Crystal record: V3Pb2O9 (Cc)

The starting structure is Materials Project mp-1208138.

VASP relaxed the atoms and the lattice in PBE+U, with PBE PAW potentials (O, V_pv, Pb_d), a 520 eV cutoff, Gaussian smearing of 0.05 eV, U = 3.25 eV on V d and 4×4×4 k-points along the computed cell's own vectors. r2SCAN was run once at that geometry, with no U, from the same starting spins. The spins are collinear and spin–orbit coupling is left out, so no moment has an orbital part. An atom's moment is the part within a sphere round it, so the atoms' moments needn't add up to the cell's. In a test, such moments on V to Ni lay typically 0.2 to 0.4 μB from measured ordered moments. In a test, a search of spin orders like the one below ended with antiparallel spins for three in four known antiferromagnets, and with parallel ones for seven in eight ferromagnets.

Computing times, on virtual CPUs of a shared Intel Xeon server
Method | k-points | Work | Runs | Total CPU time
PBE+U (VASP) | 4×4×4 | 1 cell of 28 atoms, relaxed | 3 | 5 h
r2SCAN (VASP) | 4×4×4 | 1 cell of 28 atoms, fixed geometry | 1 | 3.3 h
A total includes any relaxation, mostly from another method's geometry, and further runs for band edges, spin states, other properties or references, whose cells and meshes can differ.

The PBE+U formation energy is against the pure elements, each relaxed by the same method but with no U on V. It includes the fitted corrections of Wang et al. (2021) that the Materials Project uses: −0.687 eV for each O and −1.700 eV for each V. In a test on known compounds, such values lay typically 0.05 eV per atom from measured enthalpies, and over 0.18 in one case of ten. It doesn't show whether the crystal is stable against other compounds.

The crystal is monoclinic, Cc (No. 9), with a = 7.781 Å, b = 16.628 Å, c = 7.206 Å, β = 119.8°. These and the sites are of the conventional cell, and the computed one has 28 atoms.

Element | Site | Position | Spin moment in PBE+U (μB) | Spin moment in r2SCAN (μB)
O | 4a | 0.3318, 0.7203, 0.0445 | −0.01 | 0.00
O | 4a | 0.1525, 0.2263, 0.9619 | 0.00 | 0.00
O | 4a | 0.4931, 0.2852, 0.0052 | −0.10 | −0.12
O | 4a | 0.3274, 0.0208, 0.0354 | 0.00 | 0.00
O | 4a | 0.3821, 0.4027, 0.2911 | 0.00 | 0.00
O | 4a | 0.1250, 0.1003, 0.2334 | 0.00 | 0.00
O | 4a | 0.3449, 0.1379, 0.7604 | 0.00 | 0.00
O | 4a | 0.1433, 0.4833, 0.4685 | 0.00 | 0.00
O | 4a | 0.1291, 0.6406, 0.2318 | −0.01 | 0.00
V | 4a | 0.2106, 0.2456, 0.7206 | 1.03 | 1.00
V | 4a | 0.4862, 0.0799, 0.9981 | 0.02 | 0.03
V | 4a | 0.4986, 0.6615, 0.0092 | 0.03 | 0.04
Pb | 4a | 0.0319, 0.0507, 0.4813 | 0.00 | 0.00
Pb | 4a | 0.0395, 0.3796, 0.0143 | 0.00 | 0.00

Net spin moment of the 28-atom cell: PBE+U gives 2.00 μB, r2SCAN gives 1.99 μB
Formation energy: PBE+U gives −2.203 eV/atom
Volume: PBE+U gives 14.44 Å³ per atom

In PBE+U the state given has parallel spins, and a gap at the computed k-points. Its spins started with sizes of 3 μB on V. The crystal was first relaxed from a start with parallel spins, and one other pattern of signs was then tried at that geometry. The first state is the one given. The other had antiparallel spins that cancel, and lay within 1 meV per atom of V of it, above or below. So small a difference leaves the true order open. The relaxation kept the symmetry of the atoms and their starting spins. Any distortions of under 0.02 Å were then averaged out.